Relaxed structures: PtAuAg10

A uniaxial stress strained PtAuAg10 along [010]. Positive strain is tensile. Indices refer to the conventional cell of the ordered crystal (Cm). The atoms and the rest of the lattice relaxed, so that the only stress is the imposed one.

PtAuAg10 (Cm), relaxed in r2SCAN (VASP):
{"group": "Cm", "cell": {"a": 5.749, "b": 9.495, "c": 7.663, "beta": 100.74}, "sites": [["Ag", "2a", 0.0267, 0, 0.1177], ["Ag", "2a", 0.0305, 0.5, 0.1166], ["Ag", "2a", 0.1937, 0, 0.7815], ["Ag", "2a", 0.1954, 0.5, 0.7803], ["Ag", "4b", 0.085, 0.25, 0.3368], ["Ag", "4b", 0.251, 0.2492, 0.0006], ["Ag", "4b", 0.4177, 0.2522, 0.6677], ["Au", "2a", 0.3615, 0, 0.4496], ["Pt", "2a", 0.3607, 0.5, 0.4472]]}

PtAuAg10 (Cm), -0.8% uniaxial strain along [010], relaxed in r2SCAN (VASP):
{"group": "Cm", "cell": {"a": 5.76, "b": 9.418, "c": 7.686, "beta": 100.73}, "sites": [["Ag", "2a", 0.0268, 0, 0.1177], ["Ag", "2a", 0.0308, 0.5, 0.1166], ["Ag", "2a", 0.1939, 0, 0.7814], ["Ag", "2a", 0.1957, 0.5, 0.7803], ["Ag", "4b", 0.0847, 0.25, 0.3368], ["Ag", "4b", 0.2507, 0.2492, 0.0006], ["Ag", "4b", 0.4175, 0.252, 0.6678], ["Au", "2a", 0.3618, 0, 0.4496], ["Pt", "2a", 0.3609, 0.5, 0.4472]]}

PtAuAg10 (Cm), -0.8% uniaxial strain along [010], relaxed in PBEsol (VASP):
{"group": "Cm", "cell": {"a": 5.69, "b": 9.299, "c": 7.591, "beta": 100.85}, "sites": [["Ag", "2a", 0.0274, 0, 0.1171], ["Ag", "2a", 0.0308, 0.5, 0.1164], ["Ag", "2a", 0.1944, 0, 0.7813], ["Ag", "2a", 0.1963, 0.5, 0.7806], ["Ag", "4b", 0.0842, 0.25, 0.3368], ["Ag", "4b", 0.2503, 0.2494, 0.001], ["Ag", "4b", 0.4172, 0.2516, 0.6679], ["Au", "2a", 0.3622, 0, 0.4493], ["Pt", "2a", 0.3614, 0.5, 0.4473]]}

PtAuAg10 (Cm), +0.8% uniaxial strain along [010], relaxed in r2SCAN (VASP):
{"group": "Cm", "cell": {"a": 5.739, "b": 9.57, "c": 7.643, "beta": 100.74}, "sites": [["Ag", "2a", 0.0265, 0, 0.1176], ["Ag", "2a", 0.0303, 0.5, 0.1166], ["Ag", "2a", 0.1934, 0, 0.7816], ["Ag", "2a", 0.1951, 0.5, 0.7803], ["Ag", "4b", 0.0853, 0.25, 0.3368], ["Ag", "4b", 0.2512, 0.2492, 0.0007], ["Ag", "4b", 0.4179, 0.2523, 0.6676], ["Au", "2a", 0.3612, 0, 0.4497], ["Pt", "2a", 0.3605, 0.5, 0.4472]]}

PtAuAg10 (Cm), +0.8% uniaxial strain along [010], relaxed in PBEsol (VASP):
{"group": "Cm", "cell": {"a": 5.668, "b": 9.449, "c": 7.548, "beta": 100.82}, "sites": [["Ag", "2a", 0.0269, 0, 0.1171], ["Ag", "2a", 0.0303, 0.5, 0.1164], ["Ag", "2a", 0.1938, 0, 0.7814], ["Ag", "2a", 0.1956, 0.5, 0.7806], ["Ag", "4b", 0.0848, 0.25, 0.3368], ["Ag", "4b", 0.2509, 0.2493, 0.001], ["Ag", "4b", 0.4177, 0.2518, 0.6677], ["Au", "2a", 0.3615, 0, 0.4494], ["Pt", "2a", 0.3608, 0.5, 0.4473]]}

PtAuAg10 (Cm), +1.6% uniaxial strain along [010], relaxed in r2SCAN (VASP):
{"group": "Cm", "cell": {"a": 5.727, "b": 9.646, "c": 7.625, "beta": 100.76}, "sites": [["Ag", "2a", 0.0263, 0, 0.1177], ["Ag", "2a", 0.03, 0.5, 0.1166], ["Ag", "2a", 0.1931, 0, 0.7816], ["Ag", "2a", 0.1948, 0.5, 0.7804], ["Ag", "4b", 0.0856, 0.2501, 0.3367], ["Ag", "4b", 0.2515, 0.2493, 0.0006], ["Ag", "4b", 0.4181, 0.2525, 0.6675], ["Au", "2a", 0.3609, 0, 0.4497], ["Pt", "2a", 0.3603, 0.5, 0.4473]]}

PtAuAg10 (Cm), +1.6% uniaxial strain along [010], relaxed in PBEsol (VASP):
{"group": "Cm", "cell": {"a": 5.657, "b": 9.524, "c": 7.528, "beta": 100.8}, "sites": [["Ag", "2a", 0.0267, 0, 0.1172], ["Ag", "2a", 0.03, 0.5, 0.1164], ["Ag", "2a", 0.1933, 0, 0.7815], ["Ag", "2a", 0.1952, 0.5, 0.7807], ["Ag", "4b", 0.0852, 0.25, 0.3367], ["Ag", "4b", 0.2513, 0.2493, 0.001], ["Ag", "4b", 0.418, 0.252, 0.6676], ["Au", "2a", 0.3611, 0, 0.4494], ["Pt", "2a", 0.3605, 0.5, 0.4474]]}

PtAuAg10 (Cm), +1.6% uniaxial strain along [010], other dimensions held, relaxed in r2SCAN (VASP):
{"group": "Cm", "cell": {"a": 5.749, "b": 9.646, "c": 7.664, "beta": 100.75}, "sites": [["Ag", "2a", 0.0264, 0, 0.1181], ["Ag", "2a", 0.0303, 0.5, 0.117], ["Ag", "2a", 0.1932, 0, 0.7816], ["Ag", "2a", 0.1949, 0.5, 0.7802], ["Ag", "4b", 0.0855, 0.2501, 0.3368], ["Ag", "4b", 0.2514, 0.2492, 0.0005], ["Ag", "4b", 0.418, 0.2526, 0.6673], ["Au", "2a", 0.361, 0, 0.4499], ["Pt", "2a", 0.3604, 0.5, 0.4473]]}

PtAuAg10 (Cm), +1.6% uniaxial strain along [010], other dimensions held, relaxed in PBEsol (VASP):
{"group": "Cm", "cell": {"a": 5.679, "b": 9.524, "c": 7.57, "beta": 100.83}, "sites": [["Ag", "2a", 0.0267, 0, 0.1175], ["Ag", "2a", 0.0303, 0.5, 0.1167], ["Ag", "2a", 0.1935, 0, 0.7813], ["Ag", "2a", 0.1954, 0.5, 0.7805], ["Ag", "4b", 0.0851, 0.25, 0.3368], ["Ag", "4b", 0.2511, 0.2493, 0.0008], ["Ag", "4b", 0.4178, 0.252, 0.6675], ["Au", "2a", 0.3612, 0, 0.4495], ["Pt", "2a", 0.3606, 0.5, 0.4474]]}
